Zr2CrB2 (P4/mbm)

This crystal was modelled from Nb2CrB2 (P4/mbm) by replacing Nb by Zr.

Structure relaxed by PBE in our DFT code. Also run on that structure: LDA (GPAW). Relaxed separately: the machine-learned potential PET-OMat-S.

Computing times, on virtual CPUs of a shared Intel Xeon (Granite Rapids) server
Method | k-points | One run
PBE (our DFT code) | 5×5×9 | 95 s on 1 CPU
LDA (GPAW) | 5×5×9 | not given
PET-OMat-S | n/a | under 1 s on 1 CPU
One run is the wall time to compute the 10-atom cell from scratch, at fixed geometry with those k-points, plus any analysis of its bands, orbitals and charges, which differs between methods.

The density of states is a broadened average over interpolated bands, and can be 20% or more from the value at the Fermi level itself. Bulk Zr2CrB2 was computed with parallel spins. At its relaxed geometry under PBE, the lower of two antiparallel starts ends about 50 meV per magnetic atom lower, so the moment, gap and stability given are not the ground state's.

The crystal is tetragonal, P4/mbm (No. 127), with a = 6.208 Å, c = 3.409 Å. Its sites are B 4g (0.103, 0.397, 0); Cr 2a (0, 0, 0); Zr 4h (0.315, 0.185, 1/2).

At 0 K, PBE finds no imaginary vibration at the zone centre.

Property | Method and value
Formation energy (eV/atom) | PBE gives −0.496, PET-OMat-S gives −0.499
Spin moment per atom (μB) | PBE gives 0.18, LDA gives 0.05
Volume per atom (Å³) | PBE gives 13.14, PET-OMat-S gives 13.12
Bulk modulus (GPa) | PET-OMat-S gives 171
Density of states at E_F (states/eV per atom) | PBE gives 0.73, LDA gives 0.74
Highest phonon at Γ (cm⁻¹) | PBE gives 660, PET-OMat-S gives 649

It has no band gap in PBE, and the states at the Fermi level are mainly Cr d and Zr d. r2SCAN in our DFT code has no result, as it didn't converge within the allowed steps.